Relaxed structures: BeCo

In BeCo, a fraction x of the Be atoms was replaced by Al. Every composition used one cell of 4 atoms with 2 of these sites, and the atoms and the lattice relaxed.

BeCo (Pm-3m), spin-polarized, relaxed in TPSS (VASP):
{"group": "Pm-3m", "cell": {"a": 2.575}, "sites": [["Be", "1a", 0, 0, 0], ["Co", "1b", 0.5, 0.5, 0.5]]}

BeAlCo2 (Fm-3m), relaxed in TPSS (VASP):
{"group": "Fm-3m", "cell": {"a": 5.439}, "sites": [["Al", "4a", 0, 0, 0], ["Be", "4b", 0, 0, 0.5], ["Co", "8c", 0.25, 0.25, 0.25]]}
